Computed properties of Pr2MnTiO6 (Fm-3m)

Pr2MnTiO6 was modelled from La2CoTiO6 (Fm-3m) by replacing La by Pr, then replacing Co by Mn.

The geometry is from PBEsol (our DFT code, 420 eV cutoff) under symmetry constraints. Single-point runs followed with PBEsol+U (VASP; U = 4.2 eV on Ti d, U = 4.5 eV on Mn d, U = 5 eV on Co d, U = 6.4 eV on Ni d, U = 7.5 eV on Zn d, U = 6 eV on Pr f).

Computing times, on virtual CPUs of a shared Intel Xeon (Granite Rapids) server
Method | k-points | One run
PBEsol (our DFT code) | 7×7×7 | 93 s on 1 CPU
PBEsol+U (VASP) | 7×7×7 | not given
r2SCAN (our DFT code) | 7×7×7 | 8.8 min on 1 CPU
One run is the wall time to compute the 10-atom cell from scratch, at fixed geometry with those k-points, plus any analysis of its bands, orbitals and charges, which differs between methods.

A machine-learned potential finds that this structure, once disturbed, distorts and gains at least 180 meV per atom. The density of states is a broadened average over interpolated bands, and can be 20% or more from the value at the Fermi level itself. PBEsol often misses the gap of magnetic compounds like this one. The formation energy's elemental references include antiferromagnetic fcc Mn. PBEsol: Without U the 4f levels lie too near the Fermi level. PBEsol+U: An open 4f shell can settle in one of several states. Bulk Pr2MnTiO6 was computed with parallel spins. At its relaxed geometry under PBEsol, the lower of two antiparallel starts ends about 75 meV per magnetic atom lower, so the moment, gap and stability given are not the ground state's.

Formation energy (eV/atom): PBEsol gives −2.905
Spin moment per atom (μB): PBEsol gives 0.63, PBEsol+U gives 0.90
Volume per atom (Å³): PBEsol gives 11.08
Density of states at E_F (states/eV per atom): PBEsol gives 2.24, PBEsol+U gives 1.39

It has no band gap in PBEsol, and the states at the Fermi level are mainly Pr f. The machine-learned potential PET-OMat-S disagrees on the volume per atom, giving 12.57 Å³.

At 0 K, the machine-learned potential PET-OMat-S finds it unstable, with imaginary vibration at the zone centre (down to 263i cm⁻¹).

The crystal is cubic (Fm-3m). Its primitive cell in POSCAR format:
Pr2MnTiO6
1.0
0 3.8116 3.8116
3.8116 0 3.8116
3.8116 3.8116 0
O Ti Mn Pr
6 1 1 2
Direct
0.2535 0.7465 0.2535
0.2535 0.7465 0.7465
0.7465 0.2535 0.7465
0.7465 0.2535 0.2535
0.7465 0.7465 0.2535
0.2535 0.2535 0.7465
0 0 0
0.5 0.5 0.5
0.75 0.75 0.75
0.25 0.25 0.25